Relaxed structures from a DFT study of interstitial H in AlSb (F-43m)

They can include metastable forms and reference structures, such as a clean host or a free molecule. Learned potentials proposed many of the starting structures, and made any amorphous part.

A periodic cell (Al64HSb64, charge +1), relaxed in r2SCAN+rVV10:
129
Lattice="-12.3163 0 12.3163 0 12.3163 12.3163 -12.3163 12.3163 0" pbc="T T T"
Sb -4.364 4.366 4.376
Sb -7.741 7.743 4.574
Sb -10.779 10.783 4.602
Sb -13.823 13.825 4.6
H -5.186 5.553 5.409
Al -9.262 9.263 6.166
Al -12.3 12.298 6.17
Al -15.304 15.308 6.229
Al -9.239 15.39 6.163
Al -6.387 6.408 6.391
Sb -7.721 4.578 7.724
Sb -10.773 7.688 7.693
Sb -13.853 10.764 7.694
Sb -7.704 10.789 7.699
Sb -16.94 13.834 7.709
Sb -10.785 13.862 7.703
Sb -13.845 16.953 7.711
Sb -4.592 7.76 7.766
Al -9.229 0.004 9.235
Al -12.315 9.226 9.235
Al -15.385 12.296 9.245
Al -9.252 12.316 9.242
Al -6.172 15.395 9.235
Al -9.243 18.472 9.235
Al -9.245 6.16 9.252
Al -6.179 9.282 9.285
Al -18.446 15.392 9.26
Al -12.32 15.388 9.251
Al -15.39 18.469 9.269
Sb -10.765 4.603 10.768
Sb -13.856 7.687 10.768
Sb -7.702 7.696 10.789
Sb -16.934 10.764 10.775
Sb -10.784 10.767 10.776
Sb -4.612 10.801 10.801
Sb -13.861 13.847 10.783
Sb -20 13.853 10.774
Sb -7.711 13.859 10.777
Sb -16.93 16.939 10.798
Sb -10.788 16.943 10.776
Sb -13.852 20.027 10.786
Al -12.288 6.161 12.285
Al -21.549 9.238 12.314
Al -15.388 9.231 12.307
Al -9.25 9.233 12.324
Al -24.626 12.316 12.313
Al -18.46 12.315 12.313
Al -12.321 12.303 12.316
Al -6.178 12.319 12.32
Al -21.538 15.393 12.314
Al -15.391 15.387 12.329
Al -9.262 15.387 12.307
Al -18.476 18.479 12.332
Al -12.324 18.474 12.323
Al -15.4 21.556 12.328
Sb -13.806 4.593 13.806
Sb -16.944 7.693 13.842
Sb -20.004 10.776 13.846
Sb -23.076 13.848 13.846
Sb -7.726 16.956 13.834
Sb -10.784 7.69 13.863
Sb -13.862 10.768 13.857
Sb -7.708 10.773 13.859
Sb -16.936 13.854 13.864
Sb -10.792 13.853 13.856
Sb -4.609 13.854 13.851
Sb -20.012 16.932 13.862
Sb -13.863 16.94 13.862
Sb -16.937 20.019 13.867
Sb -10.787 20.028 13.85
Sb -13.857 23.103 13.853
Al -15.296 6.199 15.295
Al -6.257 15.336 15.331
Al -12.322 9.234 15.395
Al -6.171 9.232 15.398
Al -18.451 9.259 15.388
Al -21.54 12.313 15.391
Al -15.389 12.318 15.394
Al -9.259 12.303 15.388
Al -24.604 15.387 15.389
Al -18.473 15.395 15.401
Al -12.331 15.39 15.395
Al -21.551 18.471 15.394
Al -15.404 18.472 15.403
Al -9.275 18.468 15.388
Al -12.329 21.556 15.396
Al -15.404 24.618 15.401
Sb -16.935 10.793 16.94
Sb -10.787 10.77 16.938
Sb -20.019 13.861 16.935
Sb -13.863 13.856 16.942
Sb -23.085 16.93 16.934
Sb -16.943 16.936 16.941
Sb -10.798 16.938 16.934
Sb -20.022 20.01 16.939
Sb -13.866 20.018 16.934
Sb -16.944 23.085 16.935
Sb -13.855 7.695 16.952
Sb -7.724 13.837 16.95
Al -9.24 9.235 18.472
Al -15.395 9.26 18.469
Al -18.48 12.329 18.479
Al -12.319 12.317 18.472
Al -15.404 15.395 18.475
Al -9.27 15.392 18.462
Al -24.613 18.472 18.473
Al -18.483 18.47 18.475
Al -12.332 18.478 18.477
Al -15.403 21.549 18.477
Al -18.477 24.617 18.474
Sb -13.851 10.78 20.019
Sb -16.942 13.862 20.02
Sb -10.783 13.852 20.019
Sb -20.025 16.936 20.014
Sb -13.864 16.932 20.013
Sb -23.095 20.022 20.019
Sb -16.943 20.008 20.01
Sb -20.019 23.088 20.015
Al -15.4 12.319 21.549
Al -12.323 15.396 21.55
Al -15.4 18.472 21.546
Al -18.473 21.549 21.548
Al -24.628 21.56 21.559
Sb -13.853 13.847 23.087
Sb -16.939 16.93 23.081
Sb -20.02 20.016 23.085
Sb -23.082 23.099 23.093
Al -15.396 15.393 24.609
Al -18.476 18.471 24.61

A periodic cell (Al27HSb27, charge +1), relaxed in r2SCAN+rVV10:
55
Lattice="9.2372 0 -9.2372 0 9.2372 -9.2372 9.2372 9.2372 0" pbc="T T T"
Sb 10.99 10.45 -17.165
Sb 13.866 13.854 -16.908
Sb 16.925 16.906 -16.916
H 9.877 11.264 -16.066
Sb 13.881 10.762 -13.85
Sb 16.94 13.843 -13.856
Sb 10.76 7.675 -13.841
Sb 7.631 10.747 -13.792
Sb 10.838 13.854 -13.826
Sb 13.862 16.923 -13.849
Al 9.239 9.226 -12.299
Al 6.107 12.302 -12.265
Al 12.329 12.263 -12.292
Al 9.217 15.353 -12.322
Al 15.398 15.374 -12.32
Al 12.313 18.46 -12.324
Sb 10.748 4.62 -10.785
Sb 7.684 7.689 -10.784
Sb 13.859 7.679 -10.775
Sb 10.772 10.757 -10.761
Sb 16.935 10.762 -10.8
Sb 7.69 13.83 -10.766
Sb 13.866 13.83 -10.782
Sb 10.801 16.87 -10.808
Sb 4.584 10.757 -10.748
Al 12.34 3.143 -9.263
Al 9.237 6.17 -9.245
Al 6.158 9.224 -9.234
Al 12.32 9.216 -9.241
Al 9.23 12.294 -9.229
Al 15.375 12.26 -9.247
Al 12.315 15.34 -9.233
Al 6.155 15.379 -9.236
Sb 7.667 4.614 -7.751
Sb 4.645 7.636 -7.719
Sb 10.773 7.693 -7.705
Sb 7.695 10.756 -7.696
Sb 13.841 10.757 -7.691
Sb 10.772 13.827 -7.692
Al 12.32 6.173 -6.17
Al 9.237 9.221 -6.161
Al 15.38 9.224 -6.165
Al 6.173 12.297 -6.159
Al 9.244 15.368 -6.159
Al 6.161 6.12 -6.142
Al 3.175 9.116 -6.082
Al 12.312 12.298 -6.149
Al 9.005 3.285 -5.92
Sb 4.61 4.598 -4.607
Sb 7.707 7.671 -4.628
Sb 10.774 10.757 -4.621
Al 3.079 6.145 -3.072
Al 6.166 9.195 -3.082
Al 9.243 12.297 -3.093
Al 9.156 9.104 -0.102

A periodic cell (Al27HSb27, charge +1), relaxed in HSE06:
55
Lattice="9.2372 0 -9.2372 0 9.2372 -9.2372 9.2372 9.2372 0" pbc="T T T"
Sb 11.037 10.538 -17.156
Sb 13.871 13.854 -16.915
Sb 16.925 16.916 -16.915
H 10.362 11.732 -16.044
Sb 10.798 7.678 -13.853
Sb 16.951 13.86 -13.857
Sb 7.711 10.738 -13.841
Sb 13.882 10.797 -13.848
Sb 10.832 13.934 -13.775
Sb 13.875 16.941 -13.847
Al 6.184 6.162 -12.319
Al 9.291 9.23 -12.303
Al 6.203 12.327 -12.326
Al 12.339 12.307 -12.288
Al 9.239 15.446 -12.262
Sb 10.794 4.609 -10.788
Sb 7.734 7.694 -10.786
Sb 13.865 7.692 -10.777
Sb 4.694 10.76 -10.814
Sb 10.797 10.782 -10.762
Sb 16.925 10.8 -10.802
Sb 7.718 13.864 -10.762
Sb 13.875 13.875 -10.777
Sb 10.816 16.972 -10.742
Al 18.377 9.201 -9.277
Al 3.097 6.151 -9.223
Al 9.287 6.171 -9.248
Al 6.212 9.234 -9.24
Al 12.334 9.23 -9.238
Al 9.257 12.32 -9.23
Al 15.382 12.305 -9.244
Al 6.156 15.387 -9.237
Sb 7.694 4.646 -7.748
Sb 4.681 7.672 -7.714
Sb 10.793 7.709 -7.693
Sb 7.726 10.78 -7.695
Sb 13.859 10.779 -7.699
Sb 10.796 13.856 -7.694
Al 3.096 3.081 -6.156
Al 0.02 6.148 -6.16
Al 12.337 6.183 -6.163
Al 9.257 9.242 -6.153
Al 15.388 9.238 -6.17
Al 6.19 12.313 -6.161
Al 6.191 6.152 -6.143
Al 3.197 9.145 -6.093
Al 9.05 3.331 -5.924
Sb 4.647 4.611 -4.623
Sb 7.719 7.708 -4.614
Sb 10.796 10.782 -4.621
Al 3.099 0.014 -3.087
Al 0.018 3.078 -3.095
Al 3.108 6.141 -3.08
Al 6.16 9.224 -3.08
Al 3.198 3.115 -0.094

A periodic cell (Al27HSb27, net moment 1 μB), relaxed in HSE06:
55
Lattice="9.2372 0 -9.2372 0 9.2372 -9.2372 9.2372 9.2372 0" pbc="T T T"
Al 15.436 15.429 -18.462
Sb 11.181 10.454 -17.292
Sb 13.899 13.892 -16.92
Sb 16.969 16.973 -16.915
H 9.915 11.367 -16.093
Al 6.176 9.263 -15.38
Al 12.341 15.418 -15.392
Sb 10.791 7.734 -13.853
Sb 13.897 10.79 -13.851
Sb 16.965 13.875 -13.851
Sb 7.652 10.788 -13.773
Sb 10.827 13.876 -13.84
Sb 13.882 16.949 -13.849
Al 6.186 6.17 -12.309
Al 12.335 6.19 -12.318
Al 3.101 9.242 -12.305
Al 9.257 9.263 -12.296
Al 6.152 12.331 -12.28
Al 12.346 12.316 -12.309
Al 9.262 15.377 -12.329
Sb 10.794 4.653 -10.78
Sb 7.723 7.713 -10.767
Sb 13.884 7.717 -10.77
Sb 4.647 10.784 -10.775
Sb 10.801 10.797 -10.762
Sb 16.97 10.792 -10.775
Sb 7.715 13.875 -10.768
Sb 13.89 13.857 -10.775
Sb 10.804 16.889 -10.816
Al 9.255 18.412 -9.314
Al 6.187 3.081 -9.228
Al 3.109 6.155 -9.236
Al 9.267 6.183 -9.225
Al 6.176 9.244 -9.226
Al 12.346 9.255 -9.23
Al 9.254 12.335 -9.229
Sb 7.709 4.65 -7.709
Sb 4.685 7.656 -7.694
Sb 10.804 7.723 -7.689
Sb 7.721 10.787 -7.695
Sb 13.877 10.797 -7.686
Sb 10.801 13.868 -7.691
Al 0.031 6.175 -6.154
Al 6.193 12.33 -6.156
Al 3.103 3.098 -6.143
Al 6.196 6.146 -6.148
Al 3.195 9.174 -6.131
Al 9.259 9.252 -6.147
Al 9.068 3.22 -5.964
Sb 4.639 4.639 -4.603
Sb 7.727 7.702 -4.614
Sb 10.805 10.787 -4.611
Al 0.032 3.093 -3.079
Al 6.195 9.243 -3.074
Al 3.174 3.154 -0.058

A periodic cell (Al27HSb27, charge -1), relaxed in HSE06:
55
Lattice="9.2372 0 -9.2372 0 9.2372 -9.2372 9.2372 9.2372 0" pbc="T T T"
Sb 13.945 13.827 -16.957
Sb 10.786 10.811 -16.927
Sb 16.938 16.971 -16.939
Al 12.322 9.252 -15.389
Al 12.755 15.098 -14.961
Sb 10.771 7.713 -13.855
Sb 13.857 10.803 -13.856
Sb 16.953 13.835 -13.935
Sb 13.852 17.219 -13.86
Sb 7.739 10.81 -13.84
Sb 10.758 13.829 -13.772
H 13.877 14.23 -13.836
Al 15.02 15.159 -12.689
Al 9.231 3.125 -12.323
Al 12.312 6.163 -12.313
Al 9.148 9.145 -12.277
Al 15.39 9.25 -12.323
Al 12.256 12.239 -12.255
Sb 7.535 7.498 -10.941
Sb 10.758 4.658 -10.758
Sb 13.851 7.713 -10.773
Sb 16.924 10.814 -10.788
Sb 13.773 13.833 -10.758
Sb 7.712 13.852 -10.766
Sb 10.772 16.971 -10.775
Sb 10.74 10.657 -10.744
Sb 4.636 10.809 -10.737
Al 6.199 9.145 -9.326
Al 9.235 0.043 -9.239
Al 6.15 3.124 -9.245
Al 12.32 3.124 -9.229
Al 3.057 6.173 -9.224
Al 9.24 6.287 -9.235
Al 9.234 12.257 -9.241
Al 12.261 9.136 -9.15
Sb 7.715 4.658 -7.719
Sb 4.619 7.713 -7.704
Sb 7.732 10.657 -7.733
Sb 13.83 10.805 -7.748
Sb 10.757 13.85 -7.715
Sb 10.945 7.487 -7.53
Al 6.196 0.121 -6.205
Al 9.246 3.126 -6.157
Al 0.012 6.174 -6.178
Al 6.161 6.163 -6.164
Al 9.327 9.135 -6.213
Al 6.222 12.239 -6.217
Al 12.31 12.322 -6.165
Sb 4.615 4.627 -4.623
Sb 7.702 7.713 -4.625
Sb 10.727 10.806 -4.644
Al 6.159 3.089 -3.079
Al 9.224 6.176 -3.062
Al 3.033 0.121 -3.043
Al 6.178 6.176 -0.016

A periodic cell (Al27HSb27, charge +1), relaxed in DD-RSH-CAM:
55
Lattice="9.2372 0 -9.2372 0 9.2372 -9.2372 9.2372 9.2372 0" pbc="T T T"
Sb 11.043 10.528 -17.167
Sb 13.871 13.855 -16.914
Sb 16.921 16.912 -16.916
H 10.377 11.752 -16.022
Sb 10.8 7.676 -13.853
Sb 16.948 13.859 -13.858
Sb 7.712 10.736 -13.842
Sb 13.882 10.798 -13.845
Sb 10.831 13.938 -13.772
Sb 13.877 16.943 -13.845
Al 6.184 6.163 -12.319
Al 9.292 9.227 -12.304
Al 6.205 12.328 -12.327
Al 12.339 12.308 -12.288
Al 9.239 15.451 -12.257
Sb 10.794 4.607 -10.79
Sb 7.733 7.695 -10.786
Sb 13.861 7.692 -10.777
Sb 4.696 10.758 -10.816
Sb 10.797 10.781 -10.763
Sb 16.92 10.801 -10.806
Sb 7.719 13.864 -10.761
Sb 13.875 13.877 -10.778
Sb 10.818 16.977 -10.735
Al 9.288 6.171 -9.251
Al 18.368 9.201 -9.277
Al 3.095 6.149 -9.222
Al 6.213 9.234 -9.239
Al 12.332 9.228 -9.238
Al 9.259 12.32 -9.23
Al 15.381 12.305 -9.244
Sb 7.696 4.646 -7.752
Sb 4.682 7.671 -7.716
Sb 10.792 7.707 -7.692
Sb 7.726 10.782 -7.694
Sb 13.857 10.778 -7.7
Sb 10.794 13.858 -7.692
Al 3.094 3.08 -6.157
Al 0.018 6.148 -6.159
Al 12.339 6.184 -6.161
Al 9.258 9.243 -6.153
Al 15.388 9.237 -6.171
Al 6.188 12.312 -6.161
Al 6.192 6.15 -6.141
Al 3.199 9.143 -6.093
Al 9.054 3.329 -5.927
Sb 4.646 4.609 -4.625
Sb 7.721 7.708 -4.615
Sb 10.795 10.783 -4.62
Al 3.098 0.015 -3.086
Al 0.016 3.078 -3.096
Al 3.109 6.139 -3.081
Al 6.159 9.22 -3.081
Al 3.2 3.115 -0.096
Al 6.153 6.148 -0.003

A periodic cell (Al27HSb27, net moment 1 μB), relaxed in DD-RSH-CAM:
55
Lattice="9.2372 0 -9.2372 0 9.2372 -9.2372 9.2372 9.2372 0" pbc="T T T"
Sb 11.193 10.447 -17.304
Sb 13.903 13.896 -16.92
Sb 16.965 16.972 -16.915
H 9.928 11.342 -16.105
Al 6.176 9.263 -15.377
Al 12.343 15.419 -15.392
Sb 16.965 13.876 -13.852
Sb 10.79 7.732 -13.85
Sb 7.65 10.792 -13.771
Sb 13.899 10.789 -13.848
Sb 10.829 13.882 -13.836
Sb 13.883 16.949 -13.846
Al 6.187 6.17 -12.309
Al 12.339 6.19 -12.319
Al 3.099 9.243 -12.305
Al 9.255 9.263 -12.296
Al 6.147 12.329 -12.276
Al 12.347 12.317 -12.308
Al 9.26 15.38 -12.326
Sb 10.793 4.656 -10.784
Sb 7.722 7.714 -10.767
Sb 13.881 7.72 -10.768
Sb 4.642 10.781 -10.77
Sb 10.801 10.798 -10.763
Sb 16.967 10.791 -10.776
Sb 7.716 13.871 -10.769
Sb 13.89 13.858 -10.775
Sb 10.808 16.891 -10.813
Al 6.187 3.083 -9.229
Al 3.108 6.153 -9.234
Al 9.266 6.184 -9.226
Al 6.176 9.244 -9.226
Al 12.344 9.257 -9.228
Al 9.254 12.333 -9.229
Al 6.2 15.43 -9.229
Sb 7.707 4.653 -7.708
Sb 4.681 7.658 -7.696
Sb 10.803 7.723 -7.688
Sb 7.72 10.788 -7.694
Sb 13.88 10.798 -7.686
Sb 10.799 13.867 -7.689
Al 0.03 6.175 -6.154
Al 6.192 12.329 -6.155
Al 3.102 3.096 -6.144
Al 6.193 6.148 -6.147
Al 3.195 9.172 -6.128
Al 9.259 9.254 -6.148
Al 9.07 3.224 -5.963
Sb 4.639 4.635 -4.604
Sb 7.729 7.701 -4.618
Sb 10.804 10.79 -4.61
Al 0.03 3.092 -3.078
Al 6.196 9.239 -3.075
Al 3.175 3.162 -0.06
Al 9.251 9.173 -0.077

A periodic cell (Al27HSb27, charge -1), relaxed in DD-RSH-CAM:
55
Lattice="9.2372 0 -9.2372 0 9.2372 -9.2372 9.2372 9.2372 0" pbc="T T T"
Sb 13.946 13.827 -16.957
Sb 10.786 10.811 -16.927
Sb 16.938 16.97 -16.939
Al 12.323 9.253 -15.389
Al 12.76 15.097 -14.957
Sb 10.772 7.714 -13.854
Sb 13.857 10.806 -13.856
Sb 16.952 13.835 -13.936
Sb 13.852 17.225 -13.861
Sb 7.741 10.811 -13.839
Sb 10.758 13.83 -13.771
H 13.877 14.234 -13.836
Al 15.015 15.157 -12.693
Al 9.23 3.126 -12.322
Al 12.312 6.162 -12.313
Al 9.145 9.142 -12.276
Al 15.389 9.251 -12.324
Al 12.254 12.237 -12.253
Sb 7.529 7.491 -10.947
Sb 10.757 4.66 -10.757
Sb 13.851 7.715 -10.774
Sb 16.924 10.814 -10.788
Sb 13.772 13.834 -10.758
Sb 7.712 13.852 -10.766
Sb 10.772 16.971 -10.775
Sb 10.739 10.653 -10.742
Sb 4.637 10.81 -10.735
Al 6.2 9.142 -9.329
Al 9.235 0.043 -9.239
Al 6.151 3.125 -9.246
Al 12.319 3.125 -9.228
Al 3.057 6.174 -9.223
Al 9.24 6.292 -9.235
Al 9.234 12.256 -9.241
Al 12.26 9.132 -9.147
Sb 13.829 10.806 -7.75
Sb 7.716 4.66 -7.72
Sb 4.619 7.714 -7.703
Sb 7.734 10.652 -7.735
Sb 10.757 13.85 -7.715
Sb 10.952 7.478 -7.524
Al 6.198 0.124 -6.207
Al 9.246 3.127 -6.158
Al 0.013 6.174 -6.178
Al 6.161 6.162 -6.164
Al 9.33 9.131 -6.214
Al 6.224 12.236 -6.219
Al 12.31 12.322 -6.165
Sb 4.615 4.627 -4.623
Sb 7.701 7.714 -4.625
Sb 10.725 10.807 -4.645
Al 6.159 3.09 -3.079
Al 9.223 6.177 -3.063
Al 3.03 0.124 -3.041
Al 6.178 6.176 -0.017
